Relaxed structures: Cr2N

In Cr2N, one Cr atom in 18 was replaced by Al or Mo. All runs used one cell of 27 atoms, in which the atoms and the lattice relaxed.

Cr2N (P-31m), relaxed in N12 (VASP):
{"group": "P-31m", "cell": {"a": 4.712, "c": 4.355}, "sites": [["Cr", "6k", 0, 0.3255, 0.2542], ["N", "1a", 0, 0, 0], ["N", "2d", "1/3", "2/3", 0.5]]}

Al substituting for Cr in Cr2N (P-31m), 1 in 18, relaxed in r2SCAN (our DFT code) (doubtful):
27
Lattice="4.7637 0 4.4109 -2.3637 4.0975 4.3911 -2.3637 -4.0975 4.3911" pbc="T T T"
Cr -1.605 -2.753 3.303
Cr 0.809 -1.344 3.286
Cr -1.558 0 3.318
Cr 3.235 0 3.289
Cr 0.809 1.344 3.286
Cr -1.605 2.753 3.303
N 0.037 0 4.355
N 4.693 0 4.418
Cr -0.762 -1.284 5.532
Cr 1.552 0 5.525
Cr -0.762 1.284 5.532
N 0.039 -2.719 6.596
N -2.371 -1.363 6.605
N 2.401 -1.352 6.626
N -2.371 1.363 6.605
N 2.401 1.352 6.626
N 0.039 2.719 6.596
Cr 0.779 -1.351 7.683
Cr -1.53 0 7.701
Cr 0.779 1.351 7.683
N 0.046 0 8.785
Al -3.097 0 9.799
Cr 1.579 -2.708 9.893
Cr -0.728 -1.357 9.879
Cr 1.573 0 9.928
Cr -0.728 1.357 9.879
Cr 1.579 2.708 9.893

Al substituting for Cr in Cr2N (P-31m), 1 in 18, relaxed in PBEsol (our DFT code):
27
Lattice="4.7514 0 4.3916 -2.351 4.0805 4.3648 -2.351 -4.0805 4.3648" pbc="T T T"
Cr -1.596 -2.742 3.276
Cr 0.809 -1.343 3.266
Cr -1.546 0 3.295
Cr 3.216 0 3.277
Cr 0.809 1.343 3.266
Cr -1.596 2.742 3.276
N 0.041 0 4.334
N 4.678 0 4.393
Cr -0.752 -1.285 5.502
Cr 1.555 0 5.494
Cr -0.752 1.285 5.502
N 0.046 -2.705 6.566
N -2.354 -1.357 6.566
N 2.399 -1.345 6.589
N 2.399 1.345 6.589
N -2.354 1.357 6.566
N 0.046 2.705 6.566
Cr 0.79 -1.344 7.644
Cr 0.79 1.344 7.644
Cr -1.514 0 7.652
N 0.051 0 8.743
Al -3.08 0 9.737
Cr 1.585 -2.696 9.841
Cr -0.719 -1.353 9.834
Cr -0.719 1.353 9.834
Cr 1.585 2.696 9.841
Cr 1.579 0 9.876

Al substituting for Cr in Cr2N (P-31m), 1 in 18, relaxed in N12 (VASP):
27
Lattice="4.7386 0 4.3822 -2.3509 4.0751 4.3623 -2.3509 -4.0751 4.3623" pbc="T T T"
Cr -1.594 -2.747 3.27
Cr 0.798 -1.335 3.254
Cr -1.54 0 3.286
Cr 3.217 0 3.273
Cr 0.798 1.335 3.254
Cr -1.594 2.747 3.27
N 0.037 0 4.337
N 4.675 0 4.398
Cr -0.755 -1.286 5.499
Cr 1.55 0 5.49
Cr -0.755 1.286 5.499
N 0.036 -2.711 6.556
N -2.355 -1.353 6.559
N 2.386 -1.347 6.58
N 2.386 1.347 6.58
N -2.355 1.353 6.559
N 0.036 2.711 6.556
Cr 0.779 -1.345 7.628
Cr -1.517 0 7.64
Cr 0.779 1.345 7.628
N 0.044 0 8.728
Al -3.09 0 9.743
Cr 1.572 -2.691 9.836
Cr -0.73 -1.343 9.827
Cr -0.73 1.343 9.827
Cr 1.572 2.691 9.836
Cr 1.566 0 9.86

Al substituting for Cr in Cr2N (P-31m), 1 in 18, relaxed in r2SCAN+rVV10 (our DFT code):
27
Lattice="4.7545 0 4.4039 -2.3592 4.0877 4.3842 -2.3592 -4.0877 4.3842" pbc="T T T"
Cr -1.6 -2.744 3.302
Cr 0.809 -1.341 3.282
Cr -1.556 0 3.315
Cr 3.228 0 3.285
Cr 0.809 1.341 3.282
Cr -1.6 2.744 3.302
N 0.036 0 4.348
N 4.685 0 4.411
Cr -0.761 -1.283 5.521
Cr 1.551 0 5.514
Cr -0.761 1.283 5.521
N 0.038 -2.713 6.585
N -2.367 -1.36 6.595
N 2.397 -1.349 6.615
N 2.397 1.349 6.615
N -2.367 1.36 6.595
N 0.038 2.713 6.585
Cr 0.779 -1.349 7.673
Cr -1.527 0 7.689
Cr 0.779 1.349 7.673
N 0.046 0 8.771
Al -3.092 0 9.783
Cr 1.575 -2.699 9.875
Cr -0.728 -1.355 9.861
Cr 1.57 0 9.91
Cr -0.728 1.355 9.861
Cr 1.575 2.699 9.875
